Relaxed structures: InGaB3As5

In InGaB3As5, every As atom was replaced by N, P or Sb. Each began in the structure of InGaB3As5, and the atoms and the lattice relaxed within its symmetry.

InGaB3N5 (Cm), relaxed in PBEsol (doubtful: the result may have an error that comes from the set-up or the analysis):
{"group": "Cm", "cell": {"a": 14.703, "b": 2.809, "c": 4.204, "beta": 106.54}, "sites": [["B", "2a", 0.1054, 0, 0.0903], ["B", "2a", 0.2007, 0.5, 0.6772], ["B", "2a", 0.3968, 0.5, 0.9116], ["Ga", "2a", 0.2896, 0, 0.2921], ["In", "2a", 0.0076, 0.5, 0.5078], ["N", "2a", 0.125, 0.5, 0.3192], ["N", "2a", 0.1835, 0, 0.8812], ["N", "2a", 0.3012, 0.5, 0.6102], ["N", "2a", 0.3904, 0, 0.0983], ["N", "2a", 0.5, 0.5, 0.8621]]}

InGaB3P5 (Cm), relaxed in PBEsol (doubtful: the result may have an error that comes from the set-up or the analysis):
{"group": "Cm", "cell": {"a": 18.131, "b": 3.44, "c": 5.105, "beta": 106.35}, "sites": [["B", "2a", 0.1028, 0, 0.1091], ["B", "2a", 0.3001, 0, 0.2912], ["B", "2a", 0.3944, 0.5, 0.8873], ["Ga", "2a", 0.209, 0.5, 0.7096], ["In", "2a", 0.4936, 0, 0.4898], ["P", "2a", 0.1074, 0.5, 0.3199], ["P", "2a", 0.2, 0, 0.9974], ["P", "2a", 0.3136, 0.5, 0.5245], ["P", "2a", 0.3793, 0, 0.0862], ["P", "2a", 0.4998, 0.5, 0.835]]}

InGaB3Sb5 (Cm), relaxed in PBEsol (doubtful: the result may have an error that comes from the set-up or the analysis):
{"group": "Cm", "cell": {"a": 20.673, "b": 3.92, "c": 5.772, "beta": 106.21}, "sites": [["B", "2a", 0.1026, 0, 0.11], ["B", "2a", 0.2995, 0, 0.2919], ["B", "2a", 0.3952, 0.5, 0.8884], ["Ga", "2a", 0.2093, 0.5, 0.7094], ["In", "2a", 0.4934, 0, 0.489], ["Sb", "2a", 0.0001, 0, 0.824], ["Sb", "2a", 0.1064, 0.5, 0.3282], ["Sb", "2a", 0.1996, 0, 0.9898], ["Sb", "2a", 0.3123, 0.5, 0.526], ["Sb", "2a", 0.3817, 0, 0.0933]]}

InGaB3P5 (Cm), held on the lattice of InGaB3As5, relaxed in r2SCAN (doubtful: the result may have an error that comes from the set-up or the analysis):
{"group": "Cm", "cell": {"a": 19.08, "b": 3.64, "c": 5.343, "beta": 106.25}, "sites": [["B", "2a", 0.103, 0, 0.1089], ["B", "2a", 0.3003, 0, 0.2867], ["B", "2a", 0.3947, 0.5, 0.8855], ["Ga", "2a", 0.2069, 0.5, 0.7093], ["In", "2a", 0.4948, 0, 0.4962], ["P", "2a", 0.1066, 0.5, 0.3206], ["P", "2a", 0.2004, 0, 0.9934], ["P", "2a", 0.312, 0.5, 0.5279], ["P", "2a", 0.3816, 0, 0.0937], ["P", "2a", 0.4997, 0.5, 0.8278]]}

InGaB3P5 (Cm), held on the lattice of InGaB3As5, relaxed in PBEsol (doubtful: the result may have an error that comes from the set-up or the analysis):
{"group": "Cm", "cell": {"a": 18.996, "b": 3.616, "c": 5.326, "beta": 106.28}, "sites": [["B", "2a", 0.1028, 0, 0.1087], ["B", "2a", 0.3005, 0, 0.2879], ["B", "2a", 0.3946, 0.5, 0.8856], ["Ga", "2a", 0.2074, 0.5, 0.7098], ["In", "2a", 0.4944, 0, 0.495], ["P", "2a", 0.1065, 0.5, 0.3189], ["P", "2a", 0.2005, 0, 0.9962], ["P", "2a", 0.3127, 0.5, 0.5269], ["P", "2a", 0.381, 0, 0.0912], ["P", "2a", 0.4996, 0.5, 0.8297]]}
